Crystal record: SrV2Ru2O9 (Cmc21)

The starting structure is that of SrBi2Nb2O9 (Cmc21), with Nb replaced by V, and Bi replaced by Ru.

VASP relaxed the atoms and the lattice in PBE+U, with PBE PAW potentials (O, V_pv, Sr_sv, Ru_pv), a 520 eV cutoff, Gaussian smearing of 0.05 eV, U = 3.25 eV on V d and 4×4×4 k-points along the computed cell's own vectors. r2SCAN was run once at that geometry, with no U, from the same starting spins. The spins are collinear and spin–orbit coupling is left out, so no moment has an orbital part. An atom's moment is the part within a sphere round it, so the atoms' moments needn't add up to the cell's. In a test, a search of spin orders like the one below ended with antiparallel spins for three in four known antiferromagnets, and with parallel ones for seven in eight ferromagnets.

Computing times, on virtual CPUs of a shared Intel Xeon server
Method | k-points | Work | Runs | Total CPU time
PBE+U (VASP) | 4×4×4 | 1 cell of 28 atoms, relaxed | 7 | 14 h
r2SCAN (VASP) | 4×4×4 | 1 cell of 28 atoms, fixed geometry | 1 | 2.5 h
A total includes any relaxation, mostly from another method's geometry, and further runs for band edges, spin states, other properties or references, whose cells and meshes can differ.

A machine-learned potential finds that the relaxed structure, once disturbed, distorts and gains about 11 meV per atom or more. In a metal, r2SCAN tends to overstate moments. The PBE+U formation energy is against the pure elements, each relaxed by the same method but with no U on V. It includes the fitted corrections of Wang et al. (2021) that the Materials Project uses: −0.687 eV for each O and −1.700 eV for each V. In a test on known compounds, such values lay typically 0.05 eV per atom from measured enthalpies, and over 0.18 in one case of ten. It doesn't show whether the crystal is stable against other compounds.

The crystal is orthorhombic (Cmc21). Its 28-atom cell in fractional coordinates:
a, b, c = 5.448, 5.479, 11.994 Å; α, β, γ = 90°, 103.13°, 90°
O 0.4086 0.6904 0.8631
O 0.5914 0.1904 0.1369
O 0.4544 0.1904 0.8631
O 0.5456 0.6904 0.1369
O 0.8974 0.6573 0.8168
O 0.1026 0.1573 0.1832
O 0.9193 0.1573 0.8168
O 0.0807 0.6573 0.1832
O 0.6035 0.7923 0.4908
O 0.3965 0.2923 0.5092
O 0.2007 0.4206 0
O 0.7993 0.9206 0
O 0.2097 0.4251 0.6839
O 0.7903 0.9251 0.3161
O 0.4742 0.9251 0.6839
O 0.5258 0.4251 0.3161
O 0.1127 0.7923 0.5092
O 0.8873 0.2923 0.4908
V 0.6635 0.9731 0.8311
V 0.1676 0.4731 0.8311
V 0.8324 0.9731 0.1689
V 0.3365 0.4731 0.1689
Sr 0.245 0.9599 0
Sr 0.755 0.4599 0
Ru 0.1744 0.1186 0.5844
Ru 0.8256 0.6186 0.4156
Ru 0.41 0.6186 0.5844
Ru 0.59 0.1186 0.4156

Spin moments in μB, in the same order of atoms:
PBE+U: 0.00 0.00 0.00 0.00 0.00 0.00 0.00 0.00 0.03 0.03 0.00 0.00 0.01 0.01 0.01 0.01 0.03 0.03 0.00 0.00 0.00 0.00 0.00 0.00 0.17 0.17 0.17 0.17
r2SCAN: 0.00 0.00 0.00 0.00 0.00 0.00 0.00 0.00 0.16 0.16 0.00 0.00 0.03 0.03 0.03 0.03 0.16 0.16 0.01 0.01 0.01 0.01 0.00 0.00 0.69 0.69 0.69 0.69

Property | Method and value
Net spin moment of the 28-atom cell | PBE+U gives 0.91 μB, r2SCAN gives 3.79 μB
Formation energy | PBE+U gives −1.994 eV/atom
Volume | PBE+U gives 12.45 Å³ per atom

In PBE+U the state given has parallel spins, and no gap or one of under 0.1 eV. Its spins started with sizes of 3 μB on V and 2 μB on Ru. The crystal was first relaxed from a start with parallel spins, and two other patterns of signs were then tried at that geometry. The first state is the one given. The nearest other had antiparallel spins that cancel, and lay 2 meV per atom of V above it. So small a difference leaves the true order open. The relaxation kept the symmetry of the atoms and their starting spins. Any distortions of under 0.02 Å were then averaged out. r2SCAN reached another spin state than PBE+U did.